Relaxed structures: Al3B4N6P

The amount of C in Al3B4N6P was varied, by putting it in place of one N atom (site 4 of 6) in cells of 28 and 14 atoms. In each cell the atoms and the lattice relaxed.

C substituting for N (site 4 of 6) in Al3B4N6P (Imm2), 8.33% C, relaxed in PBE (VASP):
28
Lattice="-2.7868 2.9317 0 -2.7868 -2.9317 0 1.3934 1.4659 15.0352" pbc="T T T"
Al -2.787 -0.003 0.41
Al 0 0.003 0.41
N -2.787 -1.466 1.492
N -2.787 1.466 1.479
Al -4.174 1.466 2.771
Al -1.4 1.466 2.771
N -4.18 0 3.846
N -1.393 0 3.846
B -2.787 0.014 4.777
B -2.787 2.917 4.777
N -2.787 -1.466 5.631
C -2.787 1.466 5.619
B -1.394 -1.466 6.471
B -1.393 1.466 6.471
N -4.18 0 7.401
N -1.393 0 7.401
B -2.787 0.009 8.202
B -2.787 2.923 8.202
N -2.787 1.466 9.113
N 0 1.466 9.111
Al -1.395 -1.466 10.258
Al -1.392 1.466 10.258
N -1.393 0 11.495
N -1.393 2.932 11.493
B -2.788 0 12.312
B -2.786 2.931 12.312
P -2.787 1.466 13.563
P 0 1.466 13.563

C substituting for N (site 4 of 6) in Al3B4N6P (Imm2), 16.7% C, relaxed in PBE (VASP):
14
Lattice="2.8094 0 0 0 2.9553 0 -1.4047 1.4777 14.9506" pbc="T T T"
Al 0 2.955 0.413
N 0 1.478 1.479
Al 1.405 1.478 2.761
N 1.405 2.955 3.823
B 0 2.955 4.764
C 0 1.478 5.603
B 1.405 1.478 6.412
N 1.405 2.955 7.369
B 0 2.955 8.149
N 0 1.478 9.057
Al 1.405 1.478 10.197
N 1.405 2.955 11.422
B 0 2.955 12.243
P 0 1.478 13.485
